Relaxed structures: Ba2LaNbO6

Biaxial strain was applied to Ba2LaNbO6 in the (010) plane. Positive strain is tensile. The atoms and the rest of the lattice relaxed, so that the only stress is the imposed one.

Ba2LaNbO6 (C2/m), -1.5% biaxial strain in the (010) plane, relaxed in r2SCAN (VASP):
{"group": "C2/m", "cell": {"a": 10.369, "b": 6.171, "c": 6.075, "beta": 125.15}, "sites": [["Ba", "4i", 0.2497, 0, 0.7419], ["La", "2a", 0, 0, 0], ["Nb", "2d", 0, 0.5, 0.5], ["O", "4i", 0.2274, 0.5, 0.8019], ["O", "8j", 0.0405, 0.2709, 0.3131]]}

Ba2LaNbO6 (C2/m), -1.5% biaxial strain in the (010) plane, relaxed in PBEsol (VASP):
{"group": "C2/m", "cell": {"a": 10.273, "b": 6.121, "c": 6.038, "beta": 125.05}, "sites": [["Ba", "4i", 0.2492, 0, 0.7396], ["La", "2a", 0, 0, 0], ["Nb", "2d", 0, 0.5, 0.5], ["O", "4i", 0.2275, 0.5, 0.8075], ["O", "8j", 0.0442, 0.2698, 0.3168]]}

Ba2LaNbO6 (C2/m), -0.75% biaxial strain in the (010) plane, relaxed in r2SCAN (VASP):
{"group": "C2/m", "cell": {"a": 10.448, "b": 6.129, "c": 6.122, "beta": 125.15}, "sites": [["Ba", "4i", 0.2489, 0, 0.7416], ["La", "2a", 0, 0, 0], ["Nb", "2d", 0, 0.5, 0.5], ["O", "4i", 0.227, 0.5, 0.8003], ["O", "8j", 0.0402, 0.2697, 0.3139]]}

Ba2LaNbO6 (C2/m), -0.75% biaxial strain in the (010) plane, relaxed in PBEsol (VASP):
{"group": "C2/m", "cell": {"a": 10.351, "b": 6.079, "c": 6.084, "beta": 125.05}, "sites": [["Ba", "4i", 0.2485, 0, 0.7394], ["La", "2a", 0, 0, 0], ["Nb", "2d", 0, 0.5, 0.5], ["O", "4i", 0.227, 0.5, 0.8059], ["O", "8j", 0.044, 0.2686, 0.3177]]}

Ba2LaNbO6 (C2/m), +0.75% biaxial strain in the (010) plane, relaxed in r2SCAN (VASP):
{"group": "C2/m", "cell": {"a": 10.606, "b": 6.049, "c": 6.214, "beta": 125.15}, "sites": [["Ba", "4i", 0.2467, 0, 0.7402], ["La", "2a", 0, 0, 0], ["Nb", "2d", 0, 0.5, 0.5], ["O", "4i", 0.226, 0.5, 0.7968], ["O", "8j", 0.0393, 0.2674, 0.3152]]}

Ba2LaNbO6 (C2/m), +0.75% biaxial strain in the (010) plane, relaxed in PBEsol (VASP):
{"group": "C2/m", "cell": {"a": 10.507, "b": 5.996, "c": 6.176, "beta": 125.05}, "sites": [["Ba", "4i", 0.2464, 0, 0.7382], ["La", "2a", 0, 0, 0], ["Nb", "2d", 0, 0.5, 0.5], ["O", "4i", 0.2261, 0.5, 0.8024], ["O", "8j", 0.0432, 0.2663, 0.319]]}

Ba2LaNbO6 (C2/m), +1.5% biaxial strain in the (010) plane, relaxed in r2SCAN (VASP):
{"group": "C2/m", "cell": {"a": 10.685, "b": 6.011, "c": 6.26, "beta": 125.15}, "sites": [["Ba", "4i", 0.2452, 0, 0.7392], ["La", "2a", 0, 0, 0], ["Nb", "2d", 0, 0.5, 0.5], ["O", "4i", 0.2256, 0.5, 0.7948], ["O", "8j", 0.0387, 0.2662, 0.3157]]}

Ba2LaNbO6 (C2/m), +1.5% biaxial strain in the (010) plane, relaxed in PBEsol (VASP):
{"group": "C2/m", "cell": {"a": 10.586, "b": 5.957, "c": 6.222, "beta": 125.05}, "sites": [["Ba", "4i", 0.245, 0, 0.7372], ["La", "2a", 0, 0, 0], ["Nb", "2d", 0, 0.5, 0.5], ["O", "4i", 0.2257, 0.5, 0.8004], ["O", "8j", 0.0426, 0.2651, 0.3195]]}

Ba2LaNbO6 (C2/m), +1.5% biaxial strain in the (010) plane, other dimensions held, relaxed in r2SCAN (VASP):
{"group": "C2/m", "cell": {"a": 10.685, "b": 6.09, "c": 6.26, "beta": 125.15}, "sites": [["Ba", "4i", 0.2459, 0, 0.7392], ["La", "2a", 0, 0, 0], ["Nb", "2d", 0, 0.5, 0.5], ["O", "4i", 0.2257, 0.5, 0.7939], ["O", "8j", 0.038, 0.2677, 0.3144]]}

Ba2LaNbO6 (C2/m), +1.5% biaxial strain in the (010) plane, other dimensions held, relaxed in PBEsol (VASP):
{"group": "C2/m", "cell": {"a": 10.586, "b": 6.037, "c": 6.222, "beta": 125.05}, "sites": [["Ba", "4i", 0.2456, 0, 0.737], ["La", "2a", 0, 0, 0], ["Nb", "2d", 0, 0.5, 0.5], ["O", "4i", 0.2258, 0.5, 0.7995], ["O", "8j", 0.0419, 0.2666, 0.3181]]}
